Relaxed structures: CoCu6Al

Films of CoCu6Al with (11-20) faces were cut to different thicknesses. Each has the bulk's composition, and bare surfaces. Indices refer to the conventional cell of the ordered crystal (R-3m). On the cubic axes of the simpler crystal in which Al and Co aren't told apart, (11-20) is of the type {110}. The in-plane lattice was held at the bulk's, and all atoms relaxed.

CoCu6Al (R-3m), spin-polarized, relaxed in r2SCAN:
{"group": "R-3m", "cell": {"a": 4.055, "c": 19.964}, "sites": [["Al", "3b", 0, 0, 0.5], ["Co", "3a", 0, 0, 0], ["Cu", "6c", 0, 0, 0.1234], ["Cu", "6c", 0, 0, 0.2487], ["Cu", "6c", 0, 0, 0.3736]]}

The (11-20) surface of CoCu6Al (R-3m), 4.0 Å film, spin-polarized, relaxed in PBEsol:
16
Lattice="6.9939 0 0 -2.3139 6.5723 0 0 0 15.0114" pbc="T T F"
Cu 5.785 0.904 6.408
Cu 3.541 2.505 6.357
Cu 1.139 4.067 6.357
Cu -1.105 5.668 6.408
Al 3.497 0 6.602
Cu 1.2 1.595 6.586
Cu 3.48 4.977 6.586
Co -1.157 3.286 6.78
Co 0 0 8.231
Cu 4.637 1.691 8.425
Al 2.34 3.286 8.409
Cu 0.043 4.881 8.425
Cu 0.052 2.382 8.604
Cu 4.628 4.19 8.604
Cu 2.296 0.781 8.655
Cu 2.384 5.791 8.655

The (11-20) surface of CoCu6Al (R-3m), 4.0 Å film, spin-polarized, relaxed in r2SCAN:
16
Lattice="7.0557 0.0022 0 -2.3323 6.6246 0 0 0 15.0114" pbc="T T F"
Cu 5.872 0.875 6.406
Cu 3.536 2.53 6.352
Cu 1.188 4.097 6.352
Cu -1.148 5.752 6.406
Al 3.528 0.001 6.589
Cu 1.22 1.607 6.61
Cu 3.503 5.02 6.61
Co -1.166 3.312 6.69
Co 0 0 8.321
Cu 4.669 1.708 8.401
Al 2.362 3.313 8.423
Cu 0.054 4.919 8.401
Cu 0.018 2.439 8.605
Cu 4.705 4.187 8.605
Cu 2.354 0.785 8.66
Cu 2.37 5.842 8.66

The (11-20) surface of CoCu6Al (R-3m), 6.0 Å film, spin-polarized, relaxed in PBEsol:
24
Lattice="6.9939 0 0 -2.3139 6.5723 0 0 0 17.0228" pbc="T T F"
Al 3.497 0 6.392
Cu 3.502 2.49 6.455
Cu 1.178 4.082 6.455
Cu 5.812 0.849 6.572
Cu 1.161 1.626 6.566
Co -1.157 3.286 6.584
Cu 3.519 4.947 6.566
Cu -1.132 5.724 6.572
Co 0 0 8.511
Cu 2.338 0.733 8.511
Cu 4.605 1.722 8.511
Cu -0.042 2.419 8.511
Al 2.34 3.286 8.511
Cu 4.722 4.153 8.511
Cu 0.075 4.85 8.511
Cu 2.342 5.84 8.511
Co -1.157 3.286 10.439
Cu 5.812 0.849 10.45
Cu 1.161 1.626 10.457
Cu 3.519 4.947 10.457
Cu -1.132 5.724 10.45
Al 3.497 0 10.631
Cu 3.502 2.49 10.568
Cu 1.178 4.082 10.568

The (11-20) surface of CoCu6Al (R-3m), 6.0 Å film, spin-polarized, relaxed in r2SCAN:
24
Lattice="7.0557 0.0022 0 -2.3323 6.6246 0 0 0 17.0228" pbc="T T F"
Al 3.528 0.001 6.404
Cu 1.203 1.64 6.545
Cu 3.53 2.511 6.471
Cu 1.193 4.116 6.471
Cu 3.521 4.987 6.545
Cu 5.885 0.843 6.552
Co -1.166 3.312 6.562
Cu -1.161 5.783 6.552
Co 0 0 8.511
Cu 2.373 0.752 8.511
Cu 4.667 1.729 8.511
Cu -0.007 2.435 8.511
Al 2.362 3.313 8.511
Cu 4.73 4.192 8.511
Cu 0.056 4.898 8.511
Cu 2.35 5.874 8.511
Cu 5.885 0.843 10.471
Cu 1.203 1.64 10.478
Co -1.166 3.312 10.461
Cu 3.521 4.987 10.478
Cu -1.161 5.783 10.471
Al 3.528 0.001 10.619
Cu 3.53 2.511 10.551
Cu 1.193 4.116 10.551

The (11-20) surface of CoCu6Al (R-3m), 8.0 Å film, spin-polarized, relaxed in PBEsol:
32
Lattice="6.9939 0 0 -2.3139 6.5723 0 0 0 19.0342" pbc="T T F"
Al 3.497 0 6.424
Cu 3.532 2.468 6.374
Cu 1.148 4.104 6.374
Cu 5.803 0.85 6.505
Cu -1.123 5.723 6.505
Cu 1.156 1.64 6.617
Cu 3.524 4.932 6.617
Co -1.157 3.286 6.68
Co 0 0 8.411
Al 2.34 3.286 8.374
Cu 4.632 1.709 8.459
Cu 0.048 4.863 8.459
Cu 2.338 0.746 8.578
Cu -0.018 2.424 8.628
Cu 4.698 4.148 8.628
Cu 2.342 5.826 8.578
Cu 5.855 0.862 10.406
Cu -1.175 5.71 10.406
Cu 3.499 2.54 10.456
Cu 1.181 4.032 10.456
Cu 1.205 1.577 10.576
Co -1.157 3.286 10.623
Cu 3.475 4.996 10.576
Al 3.497 0 10.66
Co 0 0 12.354
Cu 4.68 1.646 12.417
Cu -0.001 4.926 12.417
Cu 0.034 2.436 12.529
Cu 4.646 4.136 12.529
Al 2.34 3.286 12.61
Cu 2.305 0.818 12.66
Cu 2.375 5.754 12.66

The (11-20) surface of CoCu6Al (R-3m), 8.0 Å film, spin-polarized, relaxed in r2SCAN:
32
Lattice="7.0557 0.0022 0 -2.3323 6.6246 0 0 0 19.0342" pbc="T T F"
Al 3.528 0.001 6.431
Cu 3.564 2.49 6.37
Cu 1.16 4.137 6.37
Cu 5.898 0.833 6.514
Cu -1.174 5.793 6.514
Cu 1.224 1.649 6.57
Co -1.166 3.312 6.608
Cu 3.5 4.977 6.57
Cu 4.673 1.717 8.449
Al 2.362 3.313 8.358
Cu 0.05 4.91 8.449
Co 0 0 8.488
Cu 2.371 0.759 8.586
Cu 0.009 2.437 8.572
Cu 4.715 4.19 8.572
Cu 2.353 5.867 8.586
Cu 3.519 2.555 10.448
Cu 1.204 4.072 10.448
Cu 5.881 0.878 10.462
Co -1.166 3.312 10.547
Cu -1.158 5.749 10.462
Cu 1.216 1.597 10.585
Cu 3.507 5.029 10.585
Al 3.528 0.001 10.676
Co 0 0 12.427
Cu 4.666 1.665 12.464
Cu -0.008 2.481 12.52
Cu 4.732 4.146 12.52
Cu 0.057 4.962 12.464
Al 2.362 3.313 12.603
Cu 2.326 0.825 12.664
Cu 2.397 5.802 12.664

The (11-20) surface of CoCu6Al (R-3m), 10.1 Å film, spin-polarized, relaxed in PBEsol:
40
Lattice="6.9939 0 0 -2.3139 6.5723 0 0 0 21.0456" pbc="T T F"
Al 3.497 0 6.323
Cu 3.548 2.446 6.446
Cu 1.132 4.126 6.446
Cu 5.792 0.849 6.563
Cu 1.141 1.654 6.56
Cu 3.539 4.918 6.56
Cu -1.112 5.724 6.563
Co -1.157 3.286 6.67
Al 2.34 3.286 8.427
Co 0 0 8.479
Cu 2.338 0.755 8.473
Cu 2.342 5.817 8.473
Cu 4.655 1.701 8.554
Cu 0.002 2.417 8.581
Cu 4.678 4.155 8.581
Cu 0.025 4.871 8.554
Al 3.497 0 10.523
Cu 5.876 0.852 10.523
Cu 1.221 1.567 10.523
Cu 3.496 2.549 10.523
Co -1.157 3.286 10.523
Cu 1.184 4.023 10.523
Cu 3.459 5.005 10.523
Cu -1.196 5.72 10.523
Cu 4.655 1.701 12.491
Cu 0.002 2.417 12.464
Cu 4.678 4.155 12.464
Cu 0.025 4.871 12.491
Co 0 0 12.567
Cu 2.338 0.755 12.572
Al 2.34 3.286 12.619
Cu 2.342 5.817 12.572
Co -1.157 3.286 14.375
Cu 5.792 0.849 14.483
Cu 1.141 1.654 14.486
Cu 3.539 4.918 14.486
Cu -1.112 5.724 14.483
Cu 3.548 2.446 14.6
Cu 1.132 4.126 14.6
Al 3.497 0 14.722

The (11-20) surface of CoCu6Al (R-3m), 10.1 Å film, spin-polarized, relaxed in r2SCAN (doubtful):
40
Lattice="7.0557 0.0022 0 -2.3323 6.6246 0 0 0 21.0456" pbc="T T F"
Al 3.528 0.001 6.348
Cu 3.555 2.477 6.442
Cu 1.169 4.149 6.442
Cu 5.879 0.832 6.534
Cu 1.192 1.667 6.527
Cu 3.531 4.96 6.527
Cu -1.156 5.794 6.534
Co -1.166 3.312 6.586
Al 2.362 3.313 8.444
Co 0 0 8.503
Cu 2.361 0.772 8.478
Cu 4.681 1.7 8.513
Cu 0.001 2.447 8.545
Cu 4.723 4.18 8.545
Cu 0.043 4.927 8.513
Cu 2.362 5.855 8.478
Al 3.528 0.001 10.523
Cu 5.909 0.854 10.523
Cu 1.242 1.616 10.523
Cu 3.544 2.54 10.523
Co -1.166 3.312 10.523
Cu 1.179 4.087 10.523
Cu 3.481 5.011 10.523
Cu -1.186 5.772 10.523
Co 0 0 12.543
Cu 4.681 1.7 12.533
Cu 0.001 2.447 12.501
Cu 4.723 4.18 12.501
Cu 0.043 4.927 12.533
Cu 2.361 0.772 12.567
Al 2.362 3.313 12.601
Cu 2.362 5.855 12.567
Cu 5.879 0.832 14.512
Cu 1.192 1.667 14.519
Co -1.166 3.312 14.46
Cu 3.531 4.96 14.519
Cu -1.156 5.794 14.512
Cu 3.555 2.477 14.604
Cu 1.169 4.149 14.604
Al 3.528 0.001 14.697
